Relaxed structures from a DFT study of interstitial Ti in Y3Al5O12 (Ia-3d)

They can include metastable forms and reference structures, such as a clean host or a free molecule. Learned potentials proposed many of the starting structures, and made any amorphous part.

A periodic cell (Al20O48TiY12, charge +2), relaxed in r2SCAN:
81
Lattice="6.0052 6.0052 -6.0052 6.0052 6.0052 6.0052 6.0052 -6.0052 -6.0052" pbc="T T T"
O 11.671 0.635 -10.262
Al 10.502 0.004 -9.106
O 13.281 2.433 -8.668
O 9.413 1.229 -8.45
Al 12.053 2.992 -7.536
O 8.432 3.348 -7.219
O 7.897 -0.336 -6.658
O 6.628 -4.19 -6.412
O 11.456 1.786 -6.366
O 12.598 4.257 -6.429
Al 9.069 -1.502 -6.05
Al 6.193 -0.044 -6.097
Y 9.108 1.519 -6.062
Y 14.953 4.532 -6.129
Al 9.026 4.522 -6.031
O 6.522 1.815 -5.676
O 10.275 -0.365 -5.418
O 7.791 5.634 -5.449
O 13.779 6.415 -5.443
O 8.433 -2.61 -4.846
O 14.353 2.695 -4.817
O 9.632 3.402 -4.814
Y 6.041 -2.99 -4.537
Al 6.26 3.164 -4.532
Y 11.927 3.195 -4.517
O 6.348 -0.547 -4.3
O 11.637 5.46 -4.245
O 8.646 1.254 -3.703
O 15.355 4.817 -3.677
O 4.835 2.486 -3.597
O 9.41 7.255 -3.649
O 13.254 8.375 -3.454
O 7.331 3.69 -3.328
Al 7.505 0.05 -3.087
Y 13.535 6.049 -3.08
Y 4.507 -0.114 -2.972
Y 10.512 0.014 -3.048
Al 9.063 3.016 -3.015
Al 14.998 3.093 -3.006
Y 7.544 6.067 -3.015
Al 10.532 6.064 -2.995
O 4.827 -2.423 -2.665
O 10.83 2.383 -2.68
O 13.217 3.654 -2.66
O 8.651 -1.163 -2.5
O 2.69 1.251 -2.455
O 9.444 4.809 -2.406
O 6.371 0.633 -1.858
O 5.572 5.343 -1.894
O 11.673 6.631 -1.768
Y 6.012 2.972 -1.568
Y 12.157 9.136 -1.643
Al 12.022 3.022 -1.53
O 8.437 2.598 -1.276
O 3.646 3.374 -1.274
O 9.771 8.743 -1.33
O 7.655 6.285 -0.734
O 4.225 -0.363 -0.64
O 10.227 0.375 -0.637
O 11.434 4.273 -0.404
Al 5.915 5.89 -0.179
Y 9.046 4.455 -0.12
Al 6.01 0.042 -0.049
Al 11.997 0.049 -0.017
Y 3.021 1.511 -0.018
Al 9.021 1.502 -0.03
O 5.388 1.794 0.301
O 6.611 4.182 0.267
O 11.452 10.222 0.335
Ti 10.332 8.186 0.381
Al 8.103 7.054 0.736
O 9.723 6.322 0.893
O 9.646 2.652 1.161
Al 6.032 2.989 1.422
O 6.65 6.611 1.707
O 4.855 3.674 2.543
O 8.591 4.708 2.525
Al 3.057 3.038 2.936
Al 9.049 2.973 2.956
Al 7.564 5.973 3.125
O 6.34 5.449 4.215

A periodic cell (Al20O48TiY12, charge -2), relaxed in r2SCAN:
81
Lattice="6.0052 6.0052 -6.0052 6.0052 6.0052 6.0052 6.0052 -6.0052 -6.0052" pbc="T T T"
O 11.62 0.591 -10.179
Al 9.035 -2.954 -8.985
Al 10.49 -0.007 -8.987
Al 9.046 2.946 -9.007
O 13.226 2.429 -8.652
O 9.373 1.209 -8.382
Al 12.015 3.01 -7.522
O 8.45 3.382 -7.138
O 7.833 -0.373 -6.651
O 6.586 -4.292 -6.363
O 11.351 1.81 -6.436
O 12.576 4.233 -6.386
Al 6.103 -0.031 -6.051
Al 11.97 0.032 -6.082
Al 9.01 -1.504 -5.988
Y 9.017 1.486 -5.979
Y 14.99 4.477 -6.023
Al 17.88 5.969 -5.897
Al 9.083 4.445 -5.793
O 6.71 1.798 -5.614
O 10.208 -0.37 -5.407
O 7.763 5.571 -5.403
O 13.757 6.366 -5.389
O 8.403 -2.617 -4.777
O 14.346 2.741 -4.77
O 9.669 3.297 -4.681
Y 5.985 -2.97 -4.493
Al 6.043 2.972 -4.473
Y 11.994 3.036 -4.5
O 6.495 -0.621 -4.253
O 12.211 0.751 -4.332
O 11.605 5.4 -4.239
O 15.36 4.811 -3.583
O 9.388 7.213 -3.589
O 8.673 1.198 -3.54
O 4.806 2.44 -3.362
O 7.256 3.585 -3.352
O 13.23 8.39 -3.339
Y 4.55 0.03 -3.192
Al 7.543 -0.02 -2.976
Y 10.594 -0.019 -2.966
Y 7.511 6.01 -2.98
Al 10.513 6 -2.985
Y 13.509 6.024 -3.038
Al 8.995 8.991 -2.98
Al 9.027 2.969 -2.907
O 4.789 -2.413 -2.616
O 10.804 2.373 -2.569
O 13.228 3.593 -2.612
O 8.669 -1.232 -2.368
O 2.72 1.268 -2.413
O 9.406 4.774 -2.402
O 6.382 0.587 -1.793
O 5.595 5.361 -1.792
O 11.702 6.593 -1.838
Ti 2.057 -0.578 -1.669
Y 6.021 3.014 -1.484
Al 12.04 2.952 -1.479
Y 11.913 8.944 -1.453
O 8.368 2.64 -1.17
O 3.622 3.408 -1.202
O 9.569 8.589 -1.168
O 7.725 6.444 -0.794
O 4.147 -0.38 -0.57
O 10.158 0.377 -0.529
O 11.479 4.202 -0.391
Al 5.988 0.011 -0.023
Y 3.011 1.528 0.022
Al 8.957 1.513 0.033
Y 9.059 4.578 0.104
Al 8.966 7.414 0.132
O 5.441 1.799 0.38
O 6.581 4.274 0.413
O 10.451 6.453 0.417
O 11.321 10.172 0.496
O 9.616 2.581 1.244
Al 6.026 3.023 1.528
Al 7.839 6.346 2.153
O 8.636 4.668 2.46
O 4.774 3.563 2.638
O 6.109 5.217 4.431

A periodic cell (Al20O48TiY12, charge +2, atomic moments summing to 1.7 μB), relaxed in r2SCAN:
81
Lattice="6.0052 6.0052 -6.0052 6.0052 6.0052 6.0052 6.0052 -6.0052 -6.0052" pbc="T T T"
O 11.607 0.559 -10.245
Al 10.464 -0.032 -9.024
O 13.197 2.376 -8.673
O 9.361 1.183 -8.421
Al 11.985 2.961 -7.528
O 8.364 3.269 -7.312
O 7.834 -0.385 -6.597
O 12.697 4.156 -6.463
O 6.584 -4.249 -6.393
O 11.369 1.774 -6.36
Al 8.894 4.441 -6.209
Al 9.033 -1.522 -6.013
Al 6.096 -0.025 -5.971
Al 11.966 -0.04 -5.989
Y 9.024 1.461 -6.01
Y 15.031 4.486 -6.014
Al 17.998 5.992 -6.013
O 6.669 1.78 -5.591
O 13.873 6.344 -5.471
O 10.224 -0.399 -5.363
O 7.852 5.614 -5.368
O 8.399 -2.663 -4.827
O 9.539 3.472 -4.799
O 14.385 2.661 -4.746
Y 5.979 -3.026 -4.524
Al 6.023 2.99 -4.494
Y 12.085 2.962 -4.512
O 11.88 5.243 -4.348
Ti 9.963 5.474 -4.303
O 6.378 -0.621 -4.213
O 12.395 0.579 -4.208
O 8.665 1.179 -3.609
O 15.369 4.758 -3.636
O 9.338 7.236 -3.498
O 4.793 2.364 -3.392
O 13.233 8.37 -3.43
O 7.235 3.609 -3.341
Al 8.948 -2.975 -3.068
Al 15.017 8.932 -3.067
Y 4.53 -0.039 -3.005
Al 7.531 -0.037 -3.009
Y 10.539 -0.03 -2.998
Al 8.973 2.919 -2.984
Al 3.02 3.013 -2.986
Y 7.371 5.996 -2.954
Y 13.468 5.967 -3.016
O 10.772 2.444 -2.669
O 4.765 -2.422 -2.644
O 13.252 3.56 -2.596
O 8.663 -1.262 -2.397
O 2.667 1.182 -2.412
O 9.388 4.999 -2.246
Al 10.087 6.649 -1.956
O 6.39 0.577 -1.811
O 5.575 5.378 -1.777
O 11.776 6.686 -1.715
Y 5.99 2.964 -1.496
Al 11.991 3.011 -1.508
Y 12.106 9.016 -1.503
O 8.421 2.624 -1.228
O 3.644 3.367 -1.228
O 9.607 8.337 -1.235
O 10.252 0.333 -0.661
O 4.22 -0.445 -0.561
O 7.728 6.366 -0.565
O 11.431 4.219 -0.358
Al 6.141 -0.051 -0.074
Y 2.938 1.529 -0.12
Al 9.059 1.475 -0.046
Y 8.948 4.442 0.041
Al 8.878 7.466 0.161
O 11.415 10.191 0.348
O 5.382 1.698 0.369
O 6.566 4.172 0.37
O 10.2 6.345 0.45
O 9.639 2.595 1.184
Al 5.968 2.936 1.497
O 8.658 4.771 2.375
O 4.778 3.546 2.673
Al 7.527 5.979 2.993
O 6.441 5.369 4.236

A periodic cell (Al20O48TiY12, charge +2), relaxed in r2SCAN:
81
Lattice="6.0052 6.0052 -6.0052 6.0052 6.0052 6.0052 6.0052 -6.0052 -6.0052" pbc="T T T"
O 11.603 0.553 -10.243
Al 10.451 -0.037 -9.027
O 13.194 2.385 -8.663
O 9.352 1.181 -8.425
Al 11.981 2.972 -7.524
O 8.375 3.279 -7.3
O 7.819 -0.385 -6.61
O 12.687 4.164 -6.451
O 6.587 -4.253 -6.381
O 11.379 1.767 -6.371
Al 8.944 4.416 -6.174
Al 9.026 -1.516 -6.025
Al 6.075 -0.023 -5.972
Y 9.024 1.448 -6.01
Y 15.024 4.482 -6.007
Al 17.997 5.996 -6.011
O 6.665 1.781 -5.594
O 13.865 6.343 -5.462
O 10.222 -0.399 -5.366
O 7.914 5.596 -5.32
O 8.384 -2.617 -4.818
O 14.391 2.646 -4.759
O 9.571 3.4 -4.793
Y 5.985 -3.019 -4.521
Y 12.078 2.927 -4.516
Al 6.025 2.99 -4.491
O 11.838 5.256 -4.365
Ti 10 5.428 -4.277
O 6.371 -0.63 -4.217
O 12.39 0.575 -4.202
O 8.658 1.162 -3.607
O 15.356 4.755 -3.637
O 9.299 7.252 -3.574
O 4.791 2.37 -3.391
O 13.238 8.374 -3.422
O 7.24 3.603 -3.34
Al 8.938 -2.959 -3.079
Al 15.019 8.941 -3.061
Al 7.524 -0.051 -3.016
Y 4.52 -0.021 -3.003
Y 10.535 -0.033 -2.997
Al 8.973 2.897 -2.992
Al 3.012 3.001 -2.979
Y 13.469 5.977 -3.01
Y 7.34 6.028 -2.933
O 10.773 2.425 -2.656
O 4.762 -2.419 -2.641
O 13.238 3.568 -2.613
O 8.66 -1.263 -2.382
O 2.659 1.188 -2.405
O 9.369 5.028 -2.319
Al 10.095 6.683 -2.07
O 6.395 0.582 -1.82
O 5.563 5.384 -1.776
O 11.765 6.685 -1.721
Y 5.981 2.971 -1.495
Al 11.998 2.999 -1.505
Y 12.118 9.021 -1.5
O 9.611 8.32 -1.263
O 8.432 2.631 -1.227
O 3.645 3.369 -1.226
O 10.246 0.329 -0.654
O 4.228 -0.433 -0.551
O 7.729 6.355 -0.565
O 11.413 4.216 -0.371
Al 6.138 -0.032 -0.096
Y 2.977 1.532 -0.044
Al 9.055 1.476 -0.041
Y 8.956 4.452 0.041
Al 5.96 5.961 0.021
Al 8.898 7.452 0.144
O 5.422 1.715 0.365
O 6.572 4.182 0.371
O 11.421 10.195 0.352
O 10.207 6.34 0.502
O 9.637 2.598 1.187
Al 5.982 2.95 1.499
O 8.653 4.771 2.376
O 4.779 3.543 2.673
Al 7.529 5.983 3.003
O 6.442 5.372 4.248

A periodic cell (Al40O96TiY24, charge +4), relaxed in r2SCAN:
161
Lattice="0 0 -12.0104 0 12.0104 0 12.0104 0 0" pbc="T T T"
Al 5.993 0.023 -12.002
Al 9.015 1.523 -11.973
Al 3.001 10.509 -12.008
O 0.612 7.813 -11.667
O 5.369 1.805 -11.629
O 6.616 4.228 -11.622
O 7.776 0.412 -11.396
O 4.215 5.622 -11.389
O 10.22 6.395 -11.41
O 1.776 11.67 -11.401
O 11.411 10.391 -11.241
O 9.609 2.689 -10.752
O 2.393 3.343 -10.784
O 8.364 8.623 -10.805
O 3.586 9.377 -10.781
Y 0.038 3.1 -10.685
Al 5.964 3.027 -10.51
Al 0.085 8.924 -10.467
Y 5.995 9.009 -10.502
O 0.32 5.42 -10.256
O 11.621 0.769 -10.178
O 6.359 6.601 -10.205
O 5.684 11.399 -10.214
O 9.236 10.747 -9.678
Al 10.851 11.248 -9.708
O 3.43 1.177 -9.613
O 8.67 4.82 -9.573
O 2.659 7.195 -9.616
O 7.171 2.418 -9.372
O 4.744 3.642 -9.356
O 10.811 8.443 -9.364
O 1.247 9.593 -9.33
Al 3.071 2.909 -9.054
Al 1.458 6.083 -9.089
Y 7.537 0.009 -8.996
Al 8.85 3.081 -9.043
Y 4.536 6.009 -9.023
Al 7.493 6.016 -8.988
Y 10.465 6.092 -9.032
Al 3.05 8.979 -8.983
Al 8.928 8.988 -8.997
Y 1.68 11.913 -9.046
Al 4.581 11.987 -8.991
O 1.169 2.224 -8.622
O 11.055 3.503 -8.583
O 4.793 8.369 -8.632
O 7.196 9.608 -8.619
O 9.411 1.352 -8.377
O 2.225 4.614 -8.406
O 8.624 7.234 -8.399
O 3.445 10.771 -8.389
Ti 11.2 1.495 -8.203
O 11.585 11.504 -8.053
O 5.661 0.627 -7.777
Al 0.697 3.747 -7.843
O 6.37 5.381 -7.791
O 0.355 6.577 -7.808
Y 5.98 3.003 -7.473
Y 0.024 8.922 -7.462
Al 5.995 8.992 -7.491
O 3.532 2.651 -7.231
O 8.401 3.377 -7.228
O 2.403 8.619 -7.217
O 9.638 9.38 -7.244
O 4.188 6.324 -6.656
O 1.745 0.312 -6.606
O 10.247 5.632 -6.635
O 7.801 11.651 -6.624
O 11.384 1.649 -6.415
O 6.6 7.773 -6.37
O 5.397 10.216 -6.368
O 0.668 4.265 -6.232
Al 2.966 1.478 -6.012
Al 9.033 4.505 -6.014
Al 6.016 5.997 -6.001
Al 3.016 7.489 -6.003
Y 8.986 7.507 -5.983
Y 3.043 10.483 -5.979
Al 9.018 10.508 -6.029
Al 5.991 11.997 -6.002
Y 8.878 1.501 -5.876
Al 11.999 6.025 -5.926
Y 3.075 4.505 -5.836
Al 0.037 11.933 -5.846
O 0.566 10.193 -5.666
O 6.595 1.789 -5.617
O 5.396 4.208 -5.618
O 11.401 7.779 -5.62
O 4.202 0.366 -5.423
O 7.806 5.627 -5.406
O 1.796 6.389 -5.364
O 10.232 11.637 -5.4
O 2.388 2.59 -4.773
O 9.628 3.361 -4.799
O 3.612 8.625 -4.788
O 8.408 9.386 -4.804
Al 5.996 3 -4.473
Y 11.997 2.991 -4.534
Y 6.013 9.002 -4.495
Al 11.99 8.997 -4.49
O 0.363 0.586 -4.168
O 11.62 5.404 -4.194
O 5.622 6.597 -4.224
O 6.364 11.411 -4.222
O 8.619 1.213 -3.592
O 3.375 4.781 -3.585
O 9.372 7.239 -3.598
O 2.614 10.785 -3.614
O 4.777 2.39 -3.357
O 7.225 3.602 -3.362
O 1.197 8.412 -3.356
O 10.793 9.633 -3.367
Al 7.476 0.003 -2.994
Y 10.475 0 -2.977
Al 2.994 2.979 -2.99
Al 9.004 3.015 -2.988
Y 1.492 6.003 -2.993
Al 4.507 6.009 -2.986
Y 7.497 6.01 -3.011
Al 10.493 6.02 -2.992
Al 3.006 9.005 -3.004
Al 9.003 9.016 -3.013
Al 1.502 11.986 -2.961
Y 4.501 12.006 -3.006
O 10.779 2.376 -2.657
O 1.206 3.612 -2.681
O 7.226 8.415 -2.62
O 4.779 9.614 -2.634
O 2.622 1.197 -2.366
O 9.37 4.797 -2.395
O 3.362 7.219 -2.389
O 8.62 10.805 -2.393
O 6.358 0.614 -1.775
O 5.637 5.398 -1.777
O 11.634 6.643 -1.79
O 0.348 11.371 -1.742
Al 11.993 3.025 -1.577
Y 6.009 3.007 -1.498
Y 0.014 9.004 -1.531
Al 5.988 9.004 -1.505
O 8.426 2.636 -1.199
O 3.588 3.373 -1.214
O 9.657 8.688 -1.187
O 2.38 9.39 -1.212
O 1.773 5.633 -0.586
O 7.79 6.387 -0.61
O 4.216 11.639 -0.584
O 10.233 0.351 -0.531
O 0.604 1.825 -0.426
O 11.39 4.242 -0.441
O 5.391 7.793 -0.361
O 6.587 10.232 -0.373
Al 0.045 0.094 -0.068
Y 8.837 10.508 -0.074
Y 3.05 1.501 -0.048
Al 3 4.503 0.001
Y 8.982 4.529 -0.04
Al 6.006 6.008 -0.004
Al 11.986 6.032 -0.048
Y 3.045 7.506 -0.043
Al 9.004 7.523 -0.014

A periodic cell (Al40O96TiY24, charge +2, atomic moments summing to 1.7 μB), relaxed in r2SCAN:
161
Lattice="0 0 -12.0104 0 12.0104 0 12.0104 0 0" pbc="T T T"
Al 3.018 4.493 -12
Y 8.963 4.47 -11.97
Al 0.084 6.008 -11.972
Al 5.96 6.003 -11.984
Y 3.016 7.507 -12.003
Al 3.012 10.518 -12.003
Al 8.865 7.495 -11.834
O 11.369 10.213 -11.664
O 5.399 1.779 -11.649
O 6.599 4.215 -11.641
O 0.644 7.815 -11.601
O 10.191 6.377 -11.525
O 7.81 0.351 -11.42
O 4.218 5.632 -11.377
O 1.776 11.636 -11.418
O 9.611 2.616 -10.81
O 2.386 3.364 -10.799
O 3.603 9.386 -10.786
O 8.356 8.707 -10.749
Y 0.003 2.991 -10.526
Al 5.988 2.993 -10.515
Y 5.965 9.042 -10.489
Al 11.997 9.02 -10.502
O 11.634 0.597 -10.239
O 0.356 5.419 -10.213
O 6.383 6.619 -10.213
O 5.642 11.407 -10.221
O 3.376 1.214 -9.621
O 8.649 4.794 -9.619
O 2.646 7.224 -9.603
O 9.381 10.798 -9.625
O 7.213 2.371 -9.415
O 4.789 3.607 -9.377
O 10.774 8.387 -9.392
O 1.197 9.624 -9.367
Al 9.001 2.956 -9.052
Y 1.503 0 -9.013
Al 4.503 0.001 -9.007
Y 7.506 -0.001 -9.009
Al 2.994 2.998 -9.016
Al 1.52 6.006 -9.014
Y 4.509 6.007 -8.995
Al 7.505 6.001 -9.01
Y 10.525 5.99 -9.004
Al 2.994 9.015 -9.004
Al 9.009 9.044 -8.995
Al 10.516 12.005 -9.015
O 1.206 2.371 -8.662
O 10.774 3.601 -8.642
O 4.785 8.409 -8.627
O 7.222 9.62 -8.611
O 9.383 1.203 -8.412
O 2.645 4.788 -8.417
O 8.65 7.217 -8.41
O 3.369 10.8 -8.4
O 5.638 0.603 -7.789
O 6.428 5.388 -7.762
O 0.366 6.606 -7.808
O 11.638 11.409 -7.79
Y 5.968 2.954 -7.522
Al 12.005 2.974 -7.532
Y 0.007 9.009 -7.502
Al 5.997 9.014 -7.499
O 8.335 3.279 -7.304
O 3.607 2.627 -7.226
O 2.392 8.648 -7.224
O 9.627 9.404 -7.233
O 1.778 0.37 -6.597
O 10.201 5.582 -6.559
O 4.244 6.372 -6.633
O 7.803 11.659 -6.614
O 0.67 4.186 -6.459
O 11.378 1.793 -6.364
O 6.609 7.785 -6.371
O 5.404 10.228 -6.368
Al 8.857 4.464 -6.212
Al 0.135 5.981 -6.068
Y 8.952 7.56 -6.107
Al 6.008 0 -5.998
Al 3.011 1.493 -6.01
Y 9.011 1.478 -6.012
Y 3.025 4.499 -6.008
Al 5.986 6.008 -6.002
Al 3.042 7.521 -6.032
Y 2.997 10.513 -6.005
Al 9.014 10.53 -6.019
Al 12.008 11.998 -6.008
O 6.629 1.785 -5.619
O 5.438 4.217 -5.637
O 11.383 7.736 -5.618
O 0.569 10.204 -5.63
O 1.842 6.389 -5.451
O 4.227 0.37 -5.399
O 7.845 5.645 -5.353
O 10.222 11.642 -5.383
O 2.415 2.622 -4.787
O 9.513 3.494 -4.804
O 3.634 8.643 -4.805
O 8.402 9.388 -4.82
Y 0.125 2.962 -4.525
Al 6.026 3.005 -4.495
Y 5.973 9.02 -4.505
Al 11.985 8.977 -4.497
O 11.859 5.264 -4.341
Ti 9.95 5.487 -4.303
O 0.375 0.598 -4.214
O 5.6 6.6 -4.218
O 6.388 11.391 -4.214
O 8.646 1.195 -3.612
O 3.347 4.782 -3.619
O 2.64 10.795 -3.619
O 9.333 7.269 -3.511
O 4.805 2.409 -3.37
O 1.229 8.415 -3.394
O 7.244 3.625 -3.343
O 10.781 9.578 -3.323
Al 8.949 9.069 -3.064
Al 1.523 0.004 -3.008
Y 4.51 0 -3.003
Al 8.969 2.924 -2.989
Al 3.014 3.005 -2.989
Y 1.453 5.994 -3.008
Al 4.446 6.004 -3.005
Al 3.01 9.004 -3.024
Al 7.507 11.994 -2.995
Y 10.536 12.001 -3.007
Y 7.37 6.025 -2.945
O 10.767 2.471 -2.68
O 1.236 3.582 -2.613
O 7.197 8.432 -2.635
O 4.778 9.62 -2.635
O 2.652 1.213 -2.397
O 3.347 7.229 -2.4
O 8.648 10.773 -2.374
O 9.391 5.05 -2.239
Al 10.087 6.703 -1.969
O 6.389 0.609 -1.787
O 5.574 5.402 -1.773
O 0.385 11.414 -1.793
O 11.771 6.72 -1.712
Y 5.978 2.994 -1.491
Al 11.989 3.035 -1.512
Al 5.978 9.021 -1.492
Y 0.15 9.082 -1.484
O 8.426 2.643 -1.224
O 3.627 3.367 -1.206
O 9.593 8.358 -1.228
O 2.415 9.389 -1.219
O 10.219 0.362 -0.638
O 1.813 5.629 -0.584
O 7.729 6.391 -0.564
O 4.225 11.64 -0.604
O 0.571 1.793 -0.391
O 11.419 4.246 -0.36
O 5.383 7.804 -0.355
O 6.618 10.224 -0.371
Al 6.004 -0.001 -0.003
Al 12.006 0.013 -0.005
Y 2.994 1.499 -0.006
Al 9.014 1.488 -0.016
Y 9 10.524 0.001

A periodic cell (Al40O96TiY24, atomic moments summing to 2.1 μB), relaxed in r2SCAN:
161
Lattice="0 0 -12.0104 0 12.0104 0 12.0104 0 0" pbc="T T T"
Y 9.03 4.535 -11.956
O 0.63 7.818 -11.665
O 11.404 10.205 -11.66
O 5.456 1.784 -11.647
O 6.594 4.228 -11.636
O 1.803 11.701 -11.52
O 7.789 0.351 -11.41
O 4.216 5.646 -11.405
O 10.237 6.458 -11.432
O 9.522 2.592 -10.766
O 2.521 3.329 -10.819
O 8.388 8.649 -10.797
O 3.595 9.393 -10.788
Ti 1.463 1.539 -10.508
Al 6.018 3.013 -10.502
Y 11.662 3.352 -10.509
Y 6.006 9.006 -10.51
Al 11.999 8.994 -10.517
O 0.411 5.491 -10.253
O 11.685 0.48 -10.199
O 6.364 6.625 -10.222
O 5.62 11.417 -10.231
O 8.555 4.776 -9.587
O 2.652 7.223 -9.609
O 9.366 10.797 -9.614
O 3.312 1.199 -9.498
O 7.194 2.373 -9.354
O 4.807 3.609 -9.358
O 10.784 8.419 -9.383
O 1.218 9.556 -9.372
Y 10.478 5.983 -9.062
Al 8.946 3.007 -8.972
Al 3.051 3.062 -8.951
Al 1.505 6.032 -8.995
Y 4.511 6.017 -9.004
Al 7.481 6.022 -8.993
Al 3.029 8.967 -8.996
Al 9 9.008 -9.008
Al 4.497 11.999 -8.995
Y 7.498 12.009 -9.009
Al 10.498 11.998 -8.989
O 1.19 2.526 -8.677
Y 1.493 11.728 -8.733
O 4.804 8.379 -8.637
O 7.211 9.623 -8.64
O 10.691 3.63 -8.512
O 9.37 1.212 -8.39
O 2.648 4.817 -8.398
O 8.62 7.23 -8.407
O 3.445 10.727 -8.361
O 5.629 0.597 -7.787
O 6.356 5.411 -7.78
O 0.361 6.603 -7.785
O 11.558 11.365 -7.722
Y 6.005 3.003 -7.488
Al 11.986 3.014 -7.498
Y 11.98 8.944 -7.491
Al 6.008 9.007 -7.504
O 3.603 2.646 -7.198
O 8.346 3.36 -7.19
O 2.398 8.624 -7.211
O 9.6 9.366 -7.216
O 1.784 0.357 -6.557
O 10.212 5.638 -6.583
O 4.215 6.375 -6.597
O 7.794 11.637 -6.616
O 11.418 1.771 -6.374
O 0.606 4.215 -6.366
O 6.61 7.791 -6.377
O 5.407 10.214 -6.362
Al 3.01 1.5 -5.992
Y 9 1.499 -5.998
Y 3.001 4.517 -5.996
Al 9 4.5 -6.002
Al 6.003 6.006 -5.998
Al 11.995 5.991 -6.004
Al 2.998 7.496 -5.995
Y 8.998 7.494 -6.009
Y 3.018 10.479 -5.962
Al 9.002 10.502 -6.003
Al 6.012 12.002 -6.012
Al 11.982 11.993 -5.962
O 6.606 1.777 -5.63
O 5.401 4.218 -5.628
O 11.399 7.779 -5.621
O 0.605 10.211 -5.63
O 4.222 0.362 -5.401
O 7.785 5.63 -5.397
O 1.777 6.373 -5.398
O 10.204 11.637 -5.371
O 2.401 2.64 -4.795
O 9.624 3.364 -4.799
O 3.608 8.625 -4.782
O 8.395 9.373 -4.79
Y 0.002 3 -4.504
Al 6.014 3.002 -4.506
Al 0 8.999 -4.503
Y 6.018 8.994 -4.504
O 0.362 0.602 -4.213
O 11.649 5.388 -4.209
O 5.64 6.618 -4.218
O 6.388 11.405 -4.226
O 8.641 1.225 -3.611
O 3.375 4.809 -3.638
O 9.383 7.228 -3.612
O 2.641 10.791 -3.607
O 4.802 2.398 -3.378
O 7.234 3.613 -3.387
O 1.225 8.407 -3.379
O 10.795 9.612 -3.381
Al 7.516 0.005 -3.013
Y 10.496 0.002 -3.012
Al 3.02 3.031 -3.046
Al 9.022 3.017 -3.004
Y 1.504 6.012 -3.01
Al 4.511 6.011 -3.006
Y 7.519 6.014 -3
Al 10.513 6.013 -3.007
Al 3.011 9.001 -2.997
Al 9.007 9.009 -3.011
Al 1.502 12.003 -3.017
Y 4.533 11.996 -3.046
O 10.799 2.396 -2.643
O 1.232 3.595 -2.635
O 7.223 8.403 -2.632
O 4.799 9.607 -2.646
O 2.646 1.218 -2.452
O 9.375 4.801 -2.425
O 3.375 7.218 -2.393
O 8.639 10.798 -2.41
O 6.389 0.605 -1.797
O 5.647 5.413 -1.793
O 11.653 6.666 -1.818
O 0.356 11.41 -1.811
Y 6.069 3.033 -1.517
Al 11.999 3.027 -1.51
Y 0 9.008 -1.52
Al 6.006 9.005 -1.505
O 3.648 3.454 -1.286
O 8.411 2.641 -1.223
O 9.602 8.656 -1.229
O 2.405 9.384 -1.222
O 10.196 0.355 -0.609
O 1.791 5.642 -0.619
O 7.782 6.393 -0.601
O 4.286 11.569 -0.647
O 11.382 4.321 -0.497
O 5.389 7.802 -0.369
O 6.633 10.209 -0.372
Y 3.283 1.509 -0.275
O 0.479 1.812 -0.331
Al 11.951 11.962 -0.057
Al 8.981 1.497 -0.013
Al 3.015 4.514 -0.02
Al 6.005 6.012 -0.001
Al 12.006 6.067 -0.036
Y 3.004 7.515 0
Al 8.99 7.531 -0.016
Al 3.014 10.516 -0.013
Y 8.996 10.502 -0.004
Al 6.045 11.984 -0.013
